Relaxed structures: As2Se3

Sheets with different numbers of (100) layers were taken from layered As2Se3, stacked as in the bulk. Each sheet stands free in vacuum, and its atoms and in-plane lattice relaxed.

As2Se3 (C2/m), relaxed in PBE+D3(BJ) (VASP):
{"group": "C2/m", "cell": {"a": 13.238, "b": 3.75, "c": 9.274, "beta": 96.04}, "sites": [["As", "4i", 0.1147, 0.5, 0.4446], ["As", "4i", 0.1998, 0, 0.1387], ["Se", "4i", 0.0298, 0, 0.2873], ["Se", "4i", 0.1246, 0.5, 0.963], ["Se", "4i", 0.2215, 0, 0.6594]]}

A sheet of As2Se3 (C2/m), 1 layer, relaxed in PBE+D3(BJ) (VASP):
10
Lattice="9.3841 0 0 0 3.7393 0 0 0 18.7977" pbc="T T F"
Se 6.745 0 6.511
Se 0.528 1.87 7.742
As 5.447 1.87 7.656
As 8.386 0 8.743
Se 3.457 0 9.009
Se 6.632 1.87 9.789
As 1.702 1.87 10.054
Se 0.177 0 11.055
As 4.641 0 11.142
Se 3.344 1.87 12.287

A sheet of As2Se3 (C2/m), 2 layers, relaxed in PBE+D3(BJ) (VASP):
20
Lattice="9.304 0 0 0 3.7425 0 0 0 25.38" pbc="T T F"
Se 6.702 0 6.475
As 5.392 1.871 7.602
Se 0.555 1.871 7.727
As 8.334 0 8.719
Se 3.468 0 9.015
Se 6.559 1.871 9.754
As 1.724 1.871 10.052
Se 0.186 0 11.036
As 4.681 0 11.149
Se 3.348 1.871 12.281
Se 7.354 1.871 13.099
As 6.021 0 14.231
Se 1.211 0 14.344
As 8.977 1.871 15.328
Se 4.142 1.871 15.626
Se 7.233 0 16.365
As 2.367 0 16.661
Se 0.842 1.871 17.653
As 5.309 1.871 17.778
Se 3.999 0 18.906
